Monoclinic Bi2GaSbTe6 from first principles

This crystal was built from Bi2InSbTe6 (Pm; itself made from Bi2Te3 by substitution) by replacing In by Ga.

How was it computed?
Our DFT code relaxed the cell in r2SCAN+rVV10, with our DFT code's soft PAW datasets, plane waves to 500 eV, Gaussian smearing of 0.1 eV. That geometry also served for TASK (VASP) and LDA (GPAW). A copy was also relaxed with rVV10 (our DFT code).

Computing times, on virtual CPUs of a shared Intel Xeon server
Method | k-points | One run
r2SCAN+rVV10 (our DFT code) | 4×7×3 | 2.8 min on 2 CPUs
r2SCAN+rVV10 (VASP) | 4×7×3 | not given
rVV10 (our DFT code) | 4×7×3 | 3.7 min on 1 CPU
LDA (GPAW) | 4×7×3 | not given
r2SCAN+SOC (our DFT code) | 4×7×3 | 4.6 min on 4 CPUs
TASK (VASP) | 4×7×3 | not given
HSE06 (VASP) | 4×8×4 | not given
One run is the wall time to compute the 10-atom cell from scratch, at fixed geometry with those k-points, plus any analysis of its bands, orbitals and charges, which differs between methods. HSE06 (VASP) takes its exact exchange from every second k-point along each axis.

Spin-orbit coupling is left out of the properties listed below, though the crystal holds Bi, Sb and Te. TASK is a meta-GGA for band gaps, whose exchange depends strongly on the kinetic energy density, with LDA correlation. The density of states is a broadened average over interpolated bands, and can be 20% or more from the value at the Fermi level itself.

Where are the atoms?
The crystal is monoclinic (Pm). Its primitive cell in POSCAR format:
Bi2GaSbTe6
1.0
7.4221 0 0.1184
0 4.2432 0
-2.3224 0 10.3236
Ga Sb Te Bi
1 1 6 2
Direct
0.5658 0 0.7836
0.1056 0.5 0.8136
0.7828 0 0.3734
0.0066 0 0.0009
0.2201 0 0.6435
0.2916 0.5 0.3572
0.5188 0.5 0.9746
0.7149 0.5 0.6678
0.3941 0 0.1803
0.8997 0.5 0.2051

What does the calculation predict?
Band gap (eV): r2SCAN+rVV10 gives 0.00, rVV10 gives 0.00, TASK gives 0.14, LDA gives 0.00
Formation energy (eV/atom): r2SCAN+rVV10 gives −0.198, rVV10 gives −0.163
Volume per atom (Å³): r2SCAN+rVV10 gives 32.63, rVV10 gives 33.89
Density of states at E_F (states/eV per atom): r2SCAN+rVV10 gives 0.05, rVV10 gives 0.18, LDA gives 0.12

It has no band gap in r2SCAN+rVV10, and the states at the Fermi level are mainly Te p.